Relaxed structures: LiAgCu4Ga2S8

Hydrostatic pressure was applied to LiAgCu4Ga2S8. The atoms and the lattice relaxed at each pressure.

LiAgCu4Ga2S8 (Amm2), relaxed in PBEsol (GPAW):
{"group": "Amm2", "cell": {"a": 7.607, "b": 7.614, "c": 10.344}, "sites": [["Ag", "2b", 0.5, 0, 0.5018], ["Cu", "8f", 0.2485, 0.2493, 0.7501], ["Ga", "2a", 0, 0, 0.5044], ["Ga", "2b", 0.5, 0, 0.9952], ["Li", "2a", 0, 0, 0.9989], ["S", "4c", 0.2393, 0, 0.3648], ["S", "4c", 0.2552, 0, 0.8676], ["S", "4d", 0, 0.2452, 0.6319], ["S", "4e", 0.5, 0.2378, 0.1352]]}

LiAgCu4Ga2S8 (Amm2), relaxed in optPBE-vdW (VASP):
{"group": "Amm2", "cell": {"a": 7.728, "b": 7.74, "c": 10.537}, "sites": [["Ag", "2b", 0.5, 0, 0.5018], ["Cu", "8f", 0.2476, 0.2485, 0.7501], ["Ga", "2a", 0, 0, 0.5045], ["Ga", "2b", 0.5, 0, 0.9948], ["Li", "2a", 0, 0, 0.9995], ["S", "4c", 0.2352, 0, 0.3656], ["S", "4c", 0.2557, 0, 0.8709], ["S", "4d", 0, 0.244, 0.6285], ["S", "4e", 0.5, 0.2341, 0.1343]]}

LiAgCu4Ga2S8 (Amm2), at 10 GPa, relaxed in r2SCAN (VASP):
{"group": "Amm2", "cell": {"a": 7.446, "b": 7.47, "c": 9.747}, "sites": [["Ag", "2b", 0.5, 0, 0.503], ["Cu", "8f", 0.2466, 0.2486, 0.7503], ["Ga", "2a", 0, 0, 0.5051], ["Ga", "2b", 0.5, 0, 0.9941], ["Li", "2a", 0, 0, 0.999], ["S", "4c", 0.2366, 0, 0.3637], ["S", "4c", 0.2509, 0, 0.871], ["S", "4d", 0, 0.2488, 0.6273], ["S", "4e", 0.5, 0.2349, 0.1368]]}

LiAgCu4Ga2S8 (Amm2), at 10 GPa, relaxed in PBEsol (GPAW):
{"group": "Amm2", "cell": {"a": 7.467, "b": 7.493, "c": 9.626}, "sites": [["Ag", "2b", 0.5, 0, 0.5019], ["Cu", "8f", 0.2466, 0.2475, 0.7502], ["Ga", "2a", 0, 0, 0.5038], ["Ga", "2b", 0.5, 0, 0.9953], ["Li", "2a", 0, 0, 0.0004], ["S", "4c", 0.2406, 0, 0.3614], ["S", "4c", 0.2484, 0, 0.8704], ["S", "4d", 0, 0.2495, 0.1289], ["S", "4e", 0.5, 0.2395, 0.1381]]}

LiAgCu4Ga2S8 (Amm2), at 10 GPa, relaxed in optPBE-vdW (VASP):
{"group": "Amm2", "cell": {"a": 7.499, "b": 7.525, "c": 9.898}, "sites": [["Ag", "2b", 0.5, 0, 0.5025], ["Cu", "8f", 0.2459, 0.2471, 0.7502], ["Ga", "2a", 0, 0, 0.5046], ["Ga", "2b", 0.5, 0, 0.9944], ["Li", "2a", 0, 0, 0.9999], ["S", "4c", 0.2367, 0, 0.3634], ["S", "4c", 0.249, 0, 0.8731], ["S", "4d", 0, 0.25, 0.6256], ["S", "4e", 0.5, 0.2353, 0.1369]]}

LiAgCu4Ga2S8 (Amm2), at 15 GPa, relaxed in r2SCAN (VASP) (doubtful):
{"group": "Amm2", "cell": {"a": 7.567, "b": 7.604, "c": 8.999}, "sites": [["Ag", "2b", 0.5, 0, 0.5018], ["Cu", "8f", 0.246, 0.2474, 0.7503], ["Ga", "2a", 0, 0, 0.5037], ["Ga", "2b", 0.5, 0, 0.9953], ["Li", "2a", 0, 0, 0.0018], ["S", "4c", 0.2365, 0, 0.3598], ["S", "4c", 0.2502, 0, 0.8719], ["S", "4d", 0, 0.2475, 0.6273], ["S", "4e", 0.5, 0.2366, 0.139]]}

LiAgCu4Ga2S8 (Amm2), at 15 GPa, relaxed in PBEsol (GPAW):
{"group": "Amm2", "cell": {"a": 7.634, "b": 7.699, "c": 8.713}, "sites": [["Ag", "2b", 0.5, 0, 0.4994], ["Cu", "8f", 0.2461, 0.2453, 0.7507], ["Ga", "2a", 0, 0, 0.5005], ["Ga", "2b", 0.5, 0, 0.9977], ["Li", "2a", 0, 0, 0.0069], ["S", "4c", 0.2403, 0, 0.3546], ["S", "4c", 0.2471, 0, 0.8727], ["S", "4d", 0, 0.2473, 0.6285], ["S", "4e", 0.5, 0.242, 0.1404]]}

LiAgCu4Ga2S8 (Amm2), at 15 GPa, relaxed in optPBE-vdW (VASP):
{"group": "Amm2", "cell": {"a": 7.747, "b": 7.771, "c": 8.777}, "sites": [["Ag", "2b", 0.5, 0, 0.5012], ["Cu", "8f", 0.2455, 0.2466, 0.7503], ["Ga", "2a", 0, 0, 0.504], ["Ga", "2b", 0.5, 0, 0.9956], ["Li", "2a", 0, 0, 0.0005], ["S", "4c", 0.2361, 0, 0.3589], ["S", "4c", 0.2498, 0, 0.873], ["S", "4d", 0, 0.2482, 0.6264], ["S", "4e", 0.5, 0.2369, 0.1404]]}
